Relaxed structures: Ag3AsS3

A uniaxial stress strained Ag3AsS3 along [001]. Positive strain is tensile. The atoms and the rest of the lattice relaxed, so that the only stress is the imposed one.

Ag3AsS3 (C2/c), relaxed in r2SCAN (VASP):
{"group": "C2/c", "cell": {"a": 12.002, "b": 6.367, "c": 16.956, "beta": 110.1}, "sites": [["Ag", "8f", 0.065, 0.0844, 0.4393], ["Ag", "8f", 0.1323, 0.0354, 0.7137], ["Ag", "8f", 0.1381, 0.4588, 0.3659], ["As", "8f", 0.1489, 0.4422, 0.0729], ["S", "8f", 0.0764, 0.3549, 0.1752], ["S", "8f", 0.1584, 0.1969, 0.5869], ["S", "8f", 0.159, 0.1444, 0.8586]]}

Ag3AsS3 (C2/c), relaxed in LDA (VASP):
{"group": "C2/c", "cell": {"a": 11.707, "b": 6.295, "c": 16.01, "beta": 110.83}, "sites": [["Ag", "8f", 0.0645, 0.0774, 0.4447], ["Ag", "8f", 0.1127, 0.0534, 0.7189], ["Ag", "8f", 0.1358, 0.4391, 0.3657], ["As", "8f", 0.1398, 0.4309, 0.0657], ["S", "8f", 0.0787, 0.3342, 0.1802], ["S", "8f", 0.1602, 0.1702, 0.8702], ["S", "8f", 0.1603, 0.2082, 0.5944]]}

Ag3AsS3 (C2/c), -1% uniaxial strain along [001], relaxed in r2SCAN (VASP):
{"group": "C2/c", "cell": {"a": 12.008, "b": 6.392, "c": 16.784, "beta": 109.67}, "sites": [["Ag", "8f", 0.0655, 0.0845, 0.44], ["Ag", "8f", 0.1295, 0.0364, 0.7141], ["Ag", "8f", 0.1386, 0.4555, 0.3646], ["As", "8f", 0.1486, 0.4404, 0.0723], ["S", "8f", 0.0755, 0.3515, 0.1754], ["S", "8f", 0.1588, 0.2006, 0.5878], ["S", "8f", 0.16, 0.1486, 0.8602]]}

Ag3AsS3 (C2/c), -1% uniaxial strain along [001], relaxed in LDA (VASP):
{"group": "C2/c", "cell": {"a": 11.725, "b": 6.319, "c": 15.845, "beta": 110.46}, "sites": [["Ag", "8f", 0.0641, 0.0793, 0.4444], ["Ag", "8f", 0.1116, 0.0527, 0.7191], ["Ag", "8f", 0.1359, 0.4395, 0.3653], ["As", "8f", 0.1402, 0.4316, 0.0649], ["S", "8f", 0.0782, 0.3333, 0.1802], ["S", "8f", 0.1609, 0.1715, 0.8715], ["S", "8f", 0.1613, 0.2096, 0.5948]]}

Ag3AsS3 (C2/c), -2% uniaxial strain along [001], relaxed in r2SCAN (VASP):
{"group": "C2/c", "cell": {"a": 12.021, "b": 6.417, "c": 16.615, "beta": 109.24}, "sites": [["Ag", "8f", 0.0643, 0.0864, 0.4398], ["Ag", "8f", 0.1288, 0.0356, 0.7143], ["Ag", "8f", 0.1383, 0.4556, 0.3638], ["As", "8f", 0.1493, 0.4405, 0.0716], ["S", "8f", 0.0755, 0.3503, 0.1755], ["S", "8f", 0.1601, 0.2025, 0.588], ["S", "8f", 0.1602, 0.1501, 0.8613]]}

Ag3AsS3 (C2/c), -2% uniaxial strain along [001], relaxed in LDA (VASP):
{"group": "C2/c", "cell": {"a": 11.746, "b": 6.344, "c": 15.684, "beta": 110.16}, "sites": [["Ag", "8f", 0.0639, 0.0806, 0.4443], ["Ag", "8f", 0.1105, 0.0519, 0.7194], ["Ag", "8f", 0.1358, 0.4399, 0.3645], ["As", "8f", 0.1405, 0.4322, 0.0641], ["S", "8f", 0.0779, 0.3325, 0.1802], ["S", "8f", 0.1616, 0.1729, 0.8727], ["S", "8f", 0.1625, 0.2111, 0.5953]]}

Ag3AsS3 (C2/c), -3% uniaxial strain along [001], relaxed in r2SCAN (VASP):
{"group": "C2/c", "cell": {"a": 12.037, "b": 6.444, "c": 16.445, "beta": 108.91}, "sites": [["Ag", "8f", 0.0648, 0.0875, 0.4402], ["Ag", "8f", 0.1264, 0.0355, 0.7145], ["Ag", "8f", 0.1385, 0.4541, 0.3626], ["As", "8f", 0.1494, 0.4397, 0.0709], ["S", "8f", 0.0749, 0.348, 0.1757], ["S", "8f", 0.1609, 0.2055, 0.5888], ["S", "8f", 0.161, 0.1531, 0.8628]]}

Ag3AsS3 (C2/c), -3% uniaxial strain along [001], relaxed in LDA (VASP):
{"group": "C2/c", "cell": {"a": 11.771, "b": 6.37, "c": 15.524, "beta": 109.83}, "sites": [["Ag", "8f", 0.0639, 0.082, 0.444], ["Ag", "8f", 0.1096, 0.0503, 0.7196], ["Ag", "8f", 0.1358, 0.4406, 0.3645], ["As", "8f", 0.1409, 0.4333, 0.0633], ["S", "8f", 0.0772, 0.3321, 0.18], ["S", "8f", 0.1624, 0.1739, 0.8738], ["S", "8f", 0.1635, 0.2123, 0.5958]]}

Ag3AsS3 (C2/c), -3% uniaxial strain along [001], other dimensions held, relaxed in r2SCAN (VASP):
{"group": "C2/c", "cell": {"a": 11.959, "b": 6.368, "c": 16.451, "beta": 109.52}, "sites": [["Ag", "8f", 0.0645, 0.0785, 0.4413], ["Ag", "8f", 0.1265, 0.0439, 0.7163], ["Ag", "8f", 0.1376, 0.445, 0.3632], ["As", "8f", 0.1462, 0.4334, 0.0698], ["S", "8f", 0.0769, 0.3441, 0.1771], ["S", "8f", 0.1592, 0.2085, 0.5888], ["S", "8f", 0.1619, 0.1597, 0.8646]]}

Ag3AsS3 (C2/c), -3% uniaxial strain along [001], other dimensions held, relaxed in LDA (VASP):
{"group": "C2/c", "cell": {"a": 11.664, "b": 6.294, "c": 15.532, "beta": 110.26}, "sites": [["Ag", "8f", 0.064, 0.0747, 0.4442], ["Ag", "8f", 0.1112, 0.0572, 0.721], ["Ag", "8f", 0.1356, 0.4332, 0.3642], ["As", "8f", 0.1368, 0.4271, 0.0616], ["S", "8f", 0.0792, 0.3288, 0.1814], ["S", "8f", 0.1611, 0.2156, 0.595], ["S", "8f", 0.1642, 0.1797, 0.8753]]}
